Relaxed structures: Ti3NiO6

The amount of N in Ti3NiO6 was varied, by putting it in place of one O atom (site 1 of 2) in cells of 20 and 10 atoms. In each cell the atoms and the lattice relaxed.

N substituting for O (site 1 of 2) in Ti3NiO6 (R3), 8.33% N, spin-polarized, relaxed in PBE (VASP):
20
Lattice="2.5614 4.3838 -0.0536 2.5427 -4.3731 0.0332 0.0312 -2.827 -9.3578" pbc="T T T"
Ni 2.546 -4.319 -9.098
O 3.429 -2.637 -8.197
O 1.03 -1.467 -8.197
O 3.202 0.024 -8.221
Ti 2.55 1.577 -7.291
Ti 2.541 -1.311 -6.772
O 1.67 -2.813 -5.97
O 4.297 -1.349 -5.99
O 1.767 0.206 -5.916
Ti 2.434 -4.249 -4.842
Ni 2.681 1.351 -4.274
O 3.276 -2.993 -3.467
O 0.893 -1.262 -3.508
N 3.619 -0.087 -3.504
Ti 2.591 -1.405 -2.625
Ti 2.52 -4.408 -2.079
O 4.225 -1.509 -1.232
O 1.787 -0.079 -1.189
O 1.717 -2.878 -1.142
Ti 2.576 1.445 -0.268

N substituting for O (site 1 of 2) in Ti3NiO6 (R3), 16.7% N, spin-polarized, relaxed in PBE (VASP):
10
Lattice="2.6013 4.3747 -0.1042 2.536 -4.3373 0.0593 -2.5385 -1.3846 -4.6545" pbc="T T T"
Ni 0.079 -2.971 -4.269
O 0.905 -1.228 -3.538
O 0.7 1.41 -3.52
N 1.05 -4.397 -3.447
Ti 2.578 -1.305 -2.649
Ti -0.042 0.079 -2.067
O 1.742 2.936 -1.389
O 1.781 0.001 -1.276
O 1.763 -2.778 -1.113
Ti 2.438 1.517 -0.228
